Relaxed structures: Fe6Co5Ni

Films of Fe6Co5Ni with (10-10) faces were cut to different thicknesses. Each has the bulk's composition, and bare surfaces. Indices refer to the conventional cell of the ordered crystal (P-3m1). On the cubic axes of the simpler crystal in which Co and Ni aren't told apart, (10-10) is of the type {211}. The in-plane lattice was held at the bulk's, and all atoms relaxed.

Fe6Co5Ni (P-3m1), spin-polarized, relaxed in r2SCAN:
{"group": "P-3m1", "cell": {"a": 4.02, "c": 9.812}, "sites": [["Co", "1b", 0, 0, 0.5], ["Co", "2d", "1/3", "2/3", 0.1644], ["Co", "2d", "1/3", "2/3", 0.6671], ["Fe", "2c", 0, 0, 0.2517], ["Fe", "2d", "1/3", "2/3", 0.4166], ["Fe", "2d", "1/3", "2/3", 0.9144], ["Ni", "1a", 0, 0, 0]]}

The (10-10) surface of Fe6Co5Ni (P-3m1), 3.4 Å film, spin-polarized, relaxed in PBEsol:
12
Lattice="3.9603 0 0 0 9.7147 0 0 0 15.2865" pbc="T T F"
Fe 0 3.962 6.544
Fe 0 8.8 6.531
Co 0 6.364 6.646
Co 0 1.52 6.672
Ni 1.98 0 7.643
Fe 1.98 2.439 7.637
Co 1.98 4.857 7.643
Fe 1.98 7.276 7.649
Co 0 3.351 8.641
Co 0 8.194 8.614
Fe 0 5.753 8.743
Fe 0 0.915 8.756

The (10-10) surface of Fe6Co5Ni (P-3m1), 3.4 Å film, spin-polarized, relaxed in r2SCAN:
12
Lattice="4.0197 0 0 0 9.813 0 0 0 15.2865" pbc="T T F"
Fe 0 4.026 6.432
Co 0 1.559 6.518
Fe 0 8.853 6.638
Co 0 6.405 6.73
Fe 2.01 2.476 7.505
Ni 2.01 0 7.643
Co 2.01 4.906 7.643
Fe 2.01 7.337 7.781
Fe 0 0.96 8.648
Co 0 3.408 8.557
Co 0 8.254 8.769
Fe 0 5.787 8.854

The (10-10) surface of Fe6Co5Ni (P-3m1), 6.9 Å film, spin-polarized, relaxed in PBEsol:
24
Lattice="3.9603 0 0 0 9.7147 0 0 0 18.7163" pbc="T T F"
Fe 0 3.963 6.614
Fe 0 8.792 6.604
Co 0 1.552 6.715
Co 0 6.401 6.678
Ni 1.98 0.037 7.524
Fe 1.98 2.465 7.575
Co 1.98 4.853 7.62
Fe 1.98 7.301 7.555
Fe 0 0.781 8.835
Co 0 3.217 8.827
Fe 0 5.649 8.803
Co 0 8.081 8.802
Co 1.98 1.634 9.914
Fe 1.98 4.066 9.913
Co 1.98 6.498 9.889
Fe 1.98 8.934 9.881
Co 0 4.862 11.097
Fe 0 7.25 11.141
Fe 0 2.414 11.162
Ni 0 9.678 11.193
Co 1.98 3.313 12.039
Co 1.98 8.163 12.001
Fe 1.98 0.923 12.112
Fe 1.98 5.752 12.103

The (10-10) surface of Fe6Co5Ni (P-3m1), 6.9 Å film, spin-polarized, relaxed in r2SCAN:
24
Lattice="4.0197 0 0 0 9.813 0 0 0 18.7163" pbc="T T F"
Fe 0 8.895 6.542
Co 0 1.608 6.635
Fe 0 3.999 6.579
Co 0 6.503 6.605
Fe 2.01 2.489 7.531
Fe 2.01 7.359 7.533
Co 2.01 4.913 7.612
Ni 2.01 9.799 7.592
Fe 0 0.837 8.79
Co 0 3.263 8.813
Fe 0 5.731 8.789
Co 0 8.192 8.781
Co 2.01 1.621 9.935
Fe 2.01 4.082 9.927
Co 2.01 6.55 9.904
Fe 2.01 8.976 9.926
Ni 0 0.014 11.124
Co 0 4.9 11.104
Fe 0 2.454 11.183
Fe 0 7.324 11.185
Co 2.01 3.31 12.111
Fe 2.01 5.814 12.137
Co 2.01 8.205 12.082
Fe 2.01 0.918 12.174

The (10-10) surface of Fe6Co5Ni (P-3m1), 10.3 Å film, spin-polarized, relaxed in PBEsol:
36
Lattice="3.9603 0 0 0 9.7147 0 0 0 22.1461" pbc="T T F"
Fe 0 3.952 6.602
Fe 0 8.772 6.577
Co 0 1.538 6.685
Co 0 6.376 6.673
Ni 1.98 0.003 7.522
Fe 1.98 2.438 7.584
Co 1.98 4.825 7.642
Fe 1.98 7.27 7.567
Fe 0 0.789 8.788
Co 0 3.216 8.82
Fe 0 5.648 8.795
Co 0 8.094 8.791
Fe 1.98 4.046 9.929
Co 1.98 6.484 9.915
Fe 1.98 8.905 9.879
Co 1.98 1.603 9.95
Ni 0 0 11.073
Fe 0 2.435 11.087
Co 0 4.857 11.073
Fe 0 7.279 11.059
Co 1.98 3.23 12.231
Fe 1.98 5.668 12.217
Co 1.98 8.112 12.196
Fe 1.98 0.81 12.267
Co 0 6.499 13.327
Co 0 1.621 13.355
Fe 0 4.067 13.351
Fe 0 8.925 13.358
Co 1.98 4.89 14.504
Fe 1.98 2.445 14.579
Fe 1.98 7.277 14.562
Ni 1.98 9.711 14.624
Co 0 3.338 15.473
Fe 0 5.763 15.544
Co 0 8.177 15.461
Fe 0 0.943 15.57

The (10-10) surface of Fe6Co5Ni (P-3m1), 10.3 Å film, spin-polarized, relaxed in r2SCAN:
36
Lattice="4.0197 0 0 0 9.813 0 0 0 22.1461" pbc="T T F"
Fe 0 8.89 6.507
Co 0 1.605 6.596
Fe 0 4.004 6.554
Co 0 6.506 6.583
Fe 2.01 2.483 7.517
Fe 2.01 7.352 7.513
Co 2.01 4.903 7.606
Ni 2.01 9.797 7.572
Fe 0 0.848 8.745
Co 0 3.271 8.786
Fe 0 5.73 8.755
Co 0 8.206 8.761
Co 2.01 1.619 9.927
Fe 2.01 4.086 9.911
Co 2.01 6.555 9.906
Fe 2.01 8.985 9.893
Ni 0 0 11.073
Fe 0 2.469 11.083
Co 0 4.906 11.073
Fe 0 7.344 11.064
Co 2.01 3.258 12.24
Fe 2.01 5.727 12.235
Co 2.01 8.194 12.219
Fe 2.01 0.827 12.253
Co 0 1.607 13.385
Fe 0 4.083 13.391
Co 0 6.542 13.36
Fe 0 8.965 13.401
Co 2.01 4.91 14.54
Ni 2.01 0.016 14.574
Fe 2.01 2.461 14.633
Fe 2.01 7.33 14.629
Fe 0 0.923 15.639
Co 0 3.306 15.563
Fe 0 5.809 15.592
Co 0 8.208 15.55
